Tetragonal Sc2TiRuAl2 from first principles

Sc2TiRuAl2 was built from Sc3RuAl2 (P4/mmm) by replacing 33.3% of the Sc by Ti in an ordered pattern.

We optimised the atoms and lattice with plane-wave r2SCAN, keeping the symmetry. For comparison we relaxed it with PBEsol and the machine-learned potential SevenNet-0.

Computing times, on virtual CPUs of a shared AMD EPYC server
Method | k-points | One run
r2SCAN | 7×7×7 | 1.8 min on 1 CPU
PBEsol | 7×7×7 | 79 s on 1 CPU
SevenNet-0 | n/a | under 1 s on 1 CPU
One run is the wall time to compute the 12-atom cell from scratch, at fixed geometry with those k-points, plus any analysis of its bands, orbitals and charges, which differs between methods.

The density of states is a broadened average over interpolated bands, and can be 20% or more from the value at the Fermi level itself.

{"space_group": "I4mm (No. 107)", "abc_angstrom": [4.584, 4.584, 19.651], "angles": [90, 90, 90], "sites": [["Al", "4b", 0, 0.5, 0.0878], ["Al", "4b", 0, 0.5, 0.4179], ["Sc", "2a", 0, 0, 0.004], ["Ti", "2a", 0, 0, 0.5007], ["Ti", "2a", 0, 0, 0.1752], ["Sc", "2a", 0, 0, 0.6698], ["Sc", "2a", 0, 0, 0.3266], ["Sc", "2a", 0, 0, 0.8243], ["Ru", "4b", 0, 0.5, 0.244]]}

Method | Formation energy (eV/atom) | Volume per atom (Å³) | Bulk modulus (GPa) | Density of states within 0.4 eV of E_F (states/eV per atom)
r2SCAN | −0.560 | 17.21 | n/a | 0.46
PBEsol | −0.508 | 16.84 | 114 | 0.53
SevenNet-0 | −0.549 | 17.69 | 96 | n/a

It has no band gap in r2SCAN, and the states at the Fermi level are mainly Ti d and Sc d.

At 0 K, r2SCAN finds no imaginary vibration at the zone centre, though SevenNet-0 finds it unstable, with imaginary vibration in a supercell of 48 atoms (down to 38i cm⁻¹). Its r2SCAN energy of mixing from Sc3RuAl2 and Ti3RuAl2 in the P4/mmm structure is +11 meV/atom.